Relaxed structures: TaAu2Cu

Films of TaAu2Cu with (110) faces were cut to different thicknesses. Each has the bulk's composition, and bare surfaces. The in-plane lattice was held at the bulk's, and all atoms relaxed.

TaAu2Cu (P4/mmm), relaxed in PBEsol:
{"group": "P4/mmm", "cell": {"a": 2.916, "c": 7.33}, "sites": [["Au", "2h", 0.5, 0.5, 0.268], ["Cu", "1b", 0, 0, 0.5], ["Ta", "1a", 0, 0, 0]]}

The (110) surface of TaAu2Cu (P4/mmm), 4.1 Å film, relaxed in r2SCAN:
8
Lattice="7.3907 0 0 0 4.148 0 0 0 15.0524" pbc="T T F"
Au 1.982 0 6.434
Au 5.409 0 6.434
Ta 0 2.074 6.637
Cu 3.695 2.074 6.618
Ta 0 0 8.416
Cu 3.695 0 8.434
Au 1.982 2.074 8.618
Au 5.409 2.074 8.618

The (110) surface of TaAu2Cu (P4/mmm), 4.1 Å film, relaxed in PBEsol:
8
Lattice="7.3294 0 0 0 4.1248 0 0 0 15.0524" pbc="T T F"
Au 1.97 0 6.459
Au 5.36 0 6.459
Ta 0 2.062 6.634
Cu 3.665 2.062 6.603
Ta 0 0 8.418
Cu 3.665 0 8.449
Au 1.97 2.062 8.593
Au 5.36 2.062 8.593

The (110) surface of TaAu2Cu (P4/mmm), 6.2 Å film, relaxed in r2SCAN:
12
Lattice="7.3907 0 0 0 4.148 0 0 0 17.1047" pbc="T T F"
Au 1.952 0 6.457
Au 5.439 0 6.457
Cu 3.695 2.074 6.466
Ta 0 2.074 6.749
Ta 0 0 8.552
Cu 3.695 0 8.552
Au 2.083 2.074 8.552
Au 5.307 2.074 8.552
Ta 0 2.074 10.355
Au 1.952 0 10.648
Au 5.439 0 10.648
Cu 3.695 2.074 10.638

The (110) surface of TaAu2Cu (P4/mmm), 6.2 Å film, relaxed in PBEsol:
12
Lattice="7.3294 0 0 0 4.1248 0 0 0 17.1047" pbc="T T F"
Au 1.946 0 6.48
Au 5.384 0 6.48
Cu 3.665 2.062 6.478
Ta 0 2.062 6.736
Ta 0 0 8.552
Cu 3.665 0 8.552
Au 2.051 2.062 8.552
Au 5.278 2.062 8.552
Ta 0 2.062 10.368
Au 1.946 0 10.624
Au 5.384 0 10.624
Cu 3.665 2.062 10.626

The (110) surface of TaAu2Cu (P4/mmm), 8.2 Å film, relaxed in r2SCAN:
16
Lattice="7.3907 0 0 0 4.148 0 0 0 19.1571" pbc="T T F"
Au 1.929 0 6.436
Au 5.462 0 6.436
Cu 3.695 2.074 6.524
Ta 0 2.074 6.654
Cu 3.695 0 8.449
Ta 0 0 8.548
Au 2.028 2.074 8.575
Au 5.363 2.074 8.575
Au 2.028 0 10.582
Au 5.363 0 10.582
Ta 0 2.074 10.609
Cu 3.695 2.074 10.708
Ta 0 0 12.503
Cu 3.695 0 12.633
Au 1.929 2.074 12.721
Au 5.462 2.074 12.721

The (110) surface of TaAu2Cu (P4/mmm), 8.2 Å film, relaxed in PBEsol:
16
Lattice="7.3294 0 0 0 4.1248 0 0 0 19.1571" pbc="T T F"
Au 1.925 0 6.472
Au 5.405 0 6.472
Cu 3.665 2.062 6.53
Ta 0 2.062 6.66
Cu 3.665 0 8.477
Ta 0 0 8.56
Au 2.002 2.062 8.575
Au 5.327 2.062 8.575
Au 2.002 0 10.582
Au 5.327 0 10.582
Ta 0 2.062 10.597
Cu 3.665 2.062 10.68
Ta 0 0 12.497
Cu 3.665 0 12.627
Au 1.925 2.062 12.685
Au 5.405 2.062 12.685
